Relaxed structures: TiSn3S4Se4

In TiSn3S4Se4, one Sn atom in 9 (next to 6 Se) was replaced by Al or Sb. All runs used one cell of 36 atoms, in which the atoms and the lattice relaxed.

Al substituting for Sn (next to 6 Se) in TiSn3S4Se4 (P3m1), 1 in 9, relaxed in PBE+D3(BJ) (GPAW):
{"group": "P31m", "cell": {"a": 6.332, "c": 23.362}, "sites": [["Al", "1a", 0, 0, 0.6955], ["S", "3c", 0, 0.333, 0.9948], ["S", "3c", 0, 0.3333, 0.2437], ["S", "3c", 0, 0.3335, 0.5027], ["S", "3c", 0, 0.6666, 0.1169], ["Se", "1a", 0, 0, 0.3686], ["Se", "1a", 0, 0, 0.8768], ["Se", "2b", "1/3", "2/3", 0.3686], ["Se", "2b", "1/3", "2/3", 0.8762], ["Se", "3c", 0, 0.3182, 0.7634], ["Se", "3c", 0, 0.6845, 0.6272], ["Sn", "1a", 0, 0, 0.1802], ["Sn", "2b", "1/3", "2/3", 0.1802], ["Sn", "2b", "1/3", "2/3", 0.6946], ["Sn", "3c", 0, 0.6667, 0.439], ["Ti", "3c", 0, 0.665, 0.942]]}

Sb substituting for Sn (next to 6 Se) in TiSn3S4Se4 (P3m1), 1 in 9, relaxed in PBE+D3(BJ) (GPAW):
{"group": "P31m", "cell": {"a": 6.375, "c": 23.603}, "sites": [["S", "3c", 0, 0.3333, 0.2442], ["S", "3c", 0, 0.3333, 0.4992], ["S", "3c", 0, 0.3336, 0.9983], ["S", "3c", 0, 0.6666, 0.1194], ["Sb", "1a", 0, 0, 0.6916], ["Se", "1a", 0, 0, 0.367], ["Se", "1a", 0, 0, 0.8816], ["Se", "2b", "1/3", "2/3", 0.367], ["Se", "2b", "1/3", "2/3", 0.8815], ["Se", "3c", 0, 0.3366, 0.7625], ["Se", "3c", 0, 0.662, 0.6217], ["Sn", "1a", 0, 0, 0.1815], ["Sn", "2b", "1/3", "2/3", 0.1816], ["Sn", "2b", "1/3", "2/3", 0.6922], ["Sn", "3c", 0, 0.6666, 0.4362], ["Ti", "3c", 0, 0.6677, 0.9464]]}
